Monoclinic NbV3Au4Al4 from first principles

NbV3Au4Al4 was modelled from NbAuAl (P63/mmc) by replacing 75% of the Nb by V in an ordered pattern.

We optimised the atoms and lattice with plane-wave r2SCAN, keeping the symmetry. For comparison we relaxed it with PBEsol and the machine-learned potential MACE-MPA-0.

Computing times, on virtual CPUs of a shared AMD EPYC server
Method | k-points | One run
r2SCAN | 7×7×7 | 2.8 min on 4 CPUs
PBEsol | 7×7×7 | 2.7 min on 2 CPUs
MACE-MPA-0 | n/a | under 1 s on 1 CPU
PBEsol+DMFT (w2dynamics) | 8×8×8 | not given
One run is the wall time to compute the 12-atom cell from scratch, at fixed geometry with those k-points, plus any analysis of its bands, orbitals and charges, which differs between methods. DMFT's k-points and times are for primitive cells, which can have fewer atoms, and one run covers its bands and all the iterations of its loop.

r2SCAN tends to overstate a metal's moments. The density of states is a broadened average over interpolated bands, and can be 20% or more from the value at the Fermi level itself. Bulk NbV3Au4Al4 was computed with parallel spins. At its relaxed geometry under PBEsol, the lower of two antiparallel starts ends about 40 meV per magnetic atom lower, so the moment, gap and stability given are not the ground state's. That test may not hold for r2SCAN, which finds much larger moments.

The crystal is monoclinic, C2/m (No. 12), with a = 13.667 Å, b = 4.427 Å, c = 7.692 Å, β = 124.1°. Its sites are Al 4i (0.3704, 0, 0.037), 4i (0.1314, 0, 0.463); V 2a (0, 0, 0), 4i (0.2544, 0, 0.253); Nb 2d (0, 1/2, 1/2); Au 4i (0.1241, 0, 0.795), 4i (0.6252, 0, 0.287).

Property | r2SCAN | PBEsol | MACE-MPA-0
Formation energy (eV/atom) | −0.359 | −0.252 | −0.259
Spin moment per atom (μB) | 0.57 | 0.41 | n/a
Volume per atom (Å³) | 16.07 | 15.51 | 15.67
Bulk modulus (GPa) | n/a | n/a | 133
Density of states within 0.4 eV of E_F (states/eV per atom) | 0.54 | 0.88 | n/a

It has no band gap in r2SCAN. Dynamical mean-field theory (PBEsol+DMFT in w2dynamics; U = 3 eV and J = 0.48 eV on Nb d; U = 4.9 eV and J = 0.64 eV on V d) describes the paramagnet at 600 K. Such results depend on U and J. The paramagnet is a bad metal, in which d electrons of V scatter too strongly to form quasiparticles, so it has no mass enhancement. It has unscreened d moments of up to 2.7 μB.

At 0 K, r2SCAN finds no imaginary vibration at the zone centre, though PBEsol finds it unstable in this magnetic order. Its r2SCAN energy of mixing from NbAuAl and VAuAl in the P63/mmc structure is −6 meV/atom.